Relaxed structures: ZnSe

The crystal structure of ZnSe was changed from zinc blende to NiAs type or P42/mnm. The composition was held, and the atoms and the lattice relaxed within each structure's symmetry.

ZnSe (P63/mmc), unstable to distortion according to a learned potential, relaxed in rev-vdW-DF2 (CP2K):
{"group": "P6_3/mmc", "cell": {"a": 3.812, "c": 6.212}, "sites": [["Se", "2c", "1/3", "2/3", 0.25], ["Zn", "2a", 0, 0, 0]]}

ZnSe (P42/mnm), relaxed in LDA (GPAW):
{"group": "P4_2/mnm", "cell": {"a": 6.766, "c": 3.953}, "sites": [["Se", "4g", 0.1866, 0.8134, 0], ["Zn", "4f", 0.174, 0.174, 0]]}

ZnSe (P42/mnm), relaxed in rSCAN (VASP):
{"group": "P4_2/mnm", "cell": {"a": 6.883, "c": 4.028}, "sites": [["Se", "4g", 0.1878, 0.8122, 0], ["Zn", "4f", 0.1728, 0.1728, 0]]}

ZnSe (P42/mnm), relaxed in rev-vdW-DF2 (CP2K):
{"group": "P4_2/mnm", "cell": {"a": 6.961, "c": 4.081}, "sites": [["Se", "4g", 0.1864, 0.8136, 0], ["Zn", "4f", 0.1747, 0.1747, 0]]}
